Relaxed structures: Sr2AgSn3

In Sr2AgSn3, every Ag atom was replaced by Cu, Pd or Cd. Each began in the structure of Sr2AgSn3, and the atoms and the lattice relaxed within its symmetry.

Sr2AgSn3 (Cm), relaxed in BEEF-vdW (VASP):
{"group": "Cm", "cell": {"a": 11.818, "b": 5.22, "c": 7.955, "beta": 131.97}, "sites": [["Ag", "2a", 0.375, 0, 0.1912], ["Sn", "2a", 0.1928, 0.5, 0.3981], ["Sn", "2a", 0.2152, 0.5, 0.0246], ["Sn", "2a", 0.3805, 0, 0.5792], ["Sr", "2a", 0.0886, 0, 0.5916], ["Sr", "2a", 0.4994, 0.5, 0.9988]]}

Sr2AgSn3 (Cm), relaxed in r2SCAN (our DFT code) (doubtful: the result may have an error that comes from the set-up or the analysis):
{"group": "Cm", "cell": {"a": 11.631, "b": 5.144, "c": 7.924, "beta": 132.73}, "sites": [["Ag", "2a", 0.3761, 0, 0.1963], ["Sn", "2a", 0.1926, 0.5, 0.3958], ["Sn", "2a", 0.2147, 0.5, 0.0266], ["Sn", "2a", 0.3802, 0, 0.5747], ["Sr", "2a", 0.0904, 0, 0.5932], ["Sr", "2a", 0.4976, 0.5, 0.9967]]}

Sr2AgSn3 (Cm), relaxed in HSE06 (our DFT code):
{"group": "Cm", "cell": {"a": 11.561, "b": 5.255, "c": 7.943, "beta": 133.37}, "sites": [["Ag", "2a", 0.3773, 0, 0.1977], ["Sn", "2a", 0.199, 0.5, 0.4002], ["Sn", "2a", 0.2109, 0.5, 0.0248], ["Sn", "2a", 0.3777, 0, 0.5719], ["Sr", "2a", 0.0876, 0, 0.5902], ["Sr", "2a", 0.4991, 0.5, 0.9987]]}

Sr2AgSn3 (Cm), relaxed in rev-vdW-DF2 (CP2K):
{"group": "Cm", "cell": {"a": 11.794, "b": 5.177, "c": 7.934, "beta": 132.13}, "sites": [["Ag", "2a", 0.3732, 0, 0.1884], ["Sn", "2a", 0.1893, 0.5, 0.3998], ["Sn", "2a", 0.2173, 0.5, 0.0263], ["Sn", "2a", 0.3814, 0, 0.5762], ["Sr", "2a", 0.0915, 0, 0.5943], ["Sr", "2a", 0.4989, 0.5, 0.9984]]}

Sr2CuSn3 (Cm), relaxed in BEEF-vdW (VASP):
{"group": "Cm", "cell": {"a": 11.921, "b": 4.875, "c": 7.893, "beta": 130.96}, "sites": [["Cu", "2a", 0.3754, 0, 0.1993], ["Sn", "2a", 0.1675, 0.5, 0.3778], ["Sn", "2a", 0.2373, 0.5, 0.0568], ["Sn", "2a", 0.377, 0, 0.5561], ["Sr", "2a", 0.1048, 0, 0.6123], ["Sr", "2a", 0.4895, 0.5, 0.9811]]}

Sr2CuSn3 (Cm), relaxed in r2SCAN (our DFT code) (doubtful: the result may have an error that comes from the set-up or the analysis):
{"group": "Cm", "cell": {"a": 11.89, "b": 4.664, "c": 7.812, "beta": 129.54}, "sites": [["Cu", "2a", 0.1155, 0.5, 0.7904], ["Sn", "2a", 0.137, 0.5, 0.4671], ["Sn", "2a", 0.2503, 0, 0.9245], ["Sn", "2a", 0.3393, 0, 0.6297], ["Sr", "2a", 0.014, 0, 0.0272], ["Sr", "2a", 0.3923, 0.5, 0.3778]]}

Sr2CuSn3 (Cm), relaxed in HSE06 (our DFT code):
{"group": "Cm", "cell": {"a": 11.749, "b": 4.771, "c": 7.83, "beta": 130.42}, "sites": [["Cu", "2a", 0.3793, 0, 0.2081], ["Sn", "2a", 0.1675, 0.5, 0.3701], ["Sn", "2a", 0.2383, 0.5, 0.0595], ["Sn", "2a", 0.3746, 0, 0.5549], ["Sr", "2a", 0.1051, 0, 0.6138], ["Sr", "2a", 0.4868, 0.5, 0.977]]}

Sr2CuSn3 (Cm), relaxed in rev-vdW-DF2 (CP2K):
{"group": "Cm", "cell": {"a": 11.974, "b": 4.806, "c": 7.877, "beta": 130.72}, "sites": [["Cu", "2a", 0.3766, 0, 0.2007], ["Sn", "2a", 0.1629, 0.5, 0.3757], ["Sn", "2a", 0.2401, 0.5, 0.0574], ["Sn", "2a", 0.3767, 0, 0.5545], ["Sr", "2a", 0.1073, 0, 0.6173], ["Sr", "2a", 0.488, 0.5, 0.9778]]}

Sr2PdSn3 (Cm), relaxed in BEEF-vdW (VASP):
{"group": "Cm", "cell": {"a": 11.55, "b": 5.094, "c": 8.109, "beta": 133.34}, "sites": [["Pd", "2a", 0.1331, 0.5, 0.447], ["Sn", "2a", 0.1176, 0.5, 0.788], ["Sn", "2a", 0.2787, 0, 0.6015], ["Sn", "2a", 0.3195, 0, 0.0373], ["Sr", "2a", 0.0011, 0, 0.0026], ["Sr", "2a", 0.3983, 0.5, 0.4038]]}

Sr2PdSn3 (Cm), relaxed in r2SCAN (our DFT code) (doubtful: the result may have an error that comes from the set-up or the analysis):
{"group": "Cm", "cell": {"a": 11.39, "b": 5.007, "c": 8.06, "beta": 133.75}, "sites": [["Pd", "2a", 0.1304, 0.5, 0.4502], ["Sn", "2a", 0.1176, 0.5, 0.7883], ["Sn", "2a", 0.2785, 0, 0.6014], ["Sn", "2a", 0.3216, 0, 0.0345], ["Sr", "2a", 0.003, 0, 0.0035], ["Sr", "2a", 0.3972, 0.5, 0.4024]]}

Sr2PdSn3 (Cm), relaxed in HSE06 (our DFT code):
{"group": "Cm", "cell": {"a": 11.374, "b": 5.003, "c": 8.057, "beta": 133.78}, "sites": [["Pd", "2a", 0.1297, 0.5, 0.4503], ["Sn", "2a", 0.1164, 0.5, 0.7877], ["Sn", "2a", 0.2798, 0, 0.6039], ["Sn", "2a", 0.3209, 0, 0.0308], ["Sr", "2a", 0.004, 0, 0.0049], ["Sr", "2a", 0.3976, 0.5, 0.4025]]}

Sr2PdSn3 (Cm), relaxed in rev-vdW-DF2 (CP2K):
{"group": "Cm", "cell": {"a": 11.516, "b": 5.068, "c": 8.104, "beta": 133.33}, "sites": [["Pd", "2a", 0.1354, 0.5, 0.448], ["Sn", "2a", 0.1177, 0.5, 0.7856], ["Sn", "2a", 0.2767, 0, 0.5988], ["Sn", "2a", 0.3221, 0, 0.0439], ["Sr", "2a", 0.0012, 0, 0.0021], ["Sr", "2a", 0.3954, 0.5, 0.4019]]}

Sr2CdSn3 (Cm), relaxed in BEEF-vdW (VASP):
{"group": "Cm", "cell": {"a": 12.214, "b": 4.962, "c": 7.916, "beta": 127.37}, "sites": [["Cd", "2a", 0.1181, 0.5, 0.7872], ["Sn", "2a", 0.1179, 0.5, 0.3971], ["Sn", "2a", 0.2873, 0, 0.9936], ["Sn", "2a", 0.3067, 0, 0.6259], ["Sr", "2a", 0.0146, 0, 0.0129], ["Sr", "2a", 0.4038, 0.5, 0.3999]]}

Sr2CdSn3 (Cm), relaxed in r2SCAN (our DFT code) (doubtful: the result may have an error that comes from the set-up or the analysis):
{"group": "Cm", "cell": {"a": 12.019, "b": 4.852, "c": 7.866, "beta": 127.47}, "sites": [["Cd", "2a", 0.1156, 0.5, 0.7818], ["Sn", "2a", 0.1226, 0.5, 0.4054], ["Sn", "2a", 0.2813, 0, 0.9839], ["Sn", "2a", 0.3097, 0, 0.6311], ["Sr", "2a", 0.0161, 0, 0.0175], ["Sr", "2a", 0.4031, 0.5, 0.3969]]}

Sr2CdSn3 (Cm), relaxed in HSE06 (our DFT code):
{"group": "Cm", "cell": {"a": 11.976, "b": 4.88, "c": 7.859, "beta": 127.33}, "sites": [["Cd", "2a", 0.1162, 0.5, 0.7821], ["Sn", "2a", 0.1234, 0.5, 0.4055], ["Sn", "2a", 0.2819, 0, 0.9841], ["Sn", "2a", 0.3083, 0, 0.6311], ["Sr", "2a", 0.0153, 0, 0.0166], ["Sr", "2a", 0.4034, 0.5, 0.3971]]}

Sr2CdSn3 (Cm), relaxed in rev-vdW-DF2 (CP2K):
{"group": "Cm", "cell": {"a": 12.226, "b": 4.895, "c": 7.885, "beta": 127.22}, "sites": [["Cd", "2a", 0.1168, 0.5, 0.7855], ["Sn", "2a", 0.1166, 0.5, 0.3969], ["Sn", "2a", 0.2865, 0, 0.9943], ["Sn", "2a", 0.3107, 0, 0.6278], ["Sr", "2a", 0.0168, 0, 0.0148], ["Sr", "2a", 0.4011, 0.5, 0.3973]]}
